Trigonal Ti9Zn3CN2 from first principles

Ti9Zn3CN2 was modelled from Ti3ZnN (Pm-3m) by replacing 33.3% of the N by C in an ordered pattern.

Method
We optimised the atoms and lattice with plane-wave r2SCAN in our DFT code, keeping the symmetry. We then ran the hybrid HSE06 (our DFT code) on the result. For comparison we relaxed it with PBEsol (Quantum ESPRESSO).

Computing times, on virtual CPUs of a shared Intel Xeon server
Method | k-points | One run
r2SCAN (our DFT code) | 6×6×5 | 2.4 min on 1 CPU
r2SCAN (VASP) | 6×6×5 | not given
PBEsol (Quantum ESPRESSO) | 6×6×5 | not given
r2SCAN+D3(BJ) (our DFT code) | 6×6×5 | 1.9 min on 1 CPU
HSE06 (our DFT code) | 6×6×5 | 3.2 min on 8 CPUs
HISS (our DFT code) | 6×6×5 | 3.1 min on 8 CPUs
One run is the wall time to compute the 15-atom cell from scratch, at fixed geometry with those k-points, plus any analysis of its bands, orbitals and charges, which differs between methods.

The formation energy's elemental references include diamond-cubic C. HSE06 tends to make a metal's bands too wide and its moments too large, so a GGA is often nearer to measurement. The density of states is a broadened average over interpolated bands, and can be 20% or more from the value at the Fermi level itself.

Properties
Property | Method and value
Formation energy (eV/atom) | r2SCAN gives −0.861, PBEsol gives −0.852
Volume per atom (Å³) | r2SCAN gives 13.85, PBEsol gives 13.57
Density of states within 0.4 eV of E_F (states/eV per atom) | r2SCAN gives 0.63, HSE06 gives 0.46, PBEsol gives 0.65

It has no band gap in r2SCAN, and the states at the Fermi level are mainly Ti d. It has none in HSE06 or HISS either.

Stability
At 0 K, the machine-learned potential PET-MAD-S 1.6 finds it unstable, with imaginary vibration in a supercell of 60 atoms (down to 74i cm⁻¹).

Structure
{"space_group": "P-3m1 (No. 164)", "abc_angstrom": [5.811, 5.811, 7.105], "angles": [90, 90, 120], "sites": [["C", "1b", 0, 0, 0.5], ["N", "2d", 0.3333, 0.6667, 0.1648], ["Ti", "6i", 0.1673, 0.3346, 0.3326], ["Ti", "3e", 0, 0.5, 0], ["Zn", "2d", 0.6667, 0.3333, 0.3335], ["Zn", "1a", 0, 0, 0]]}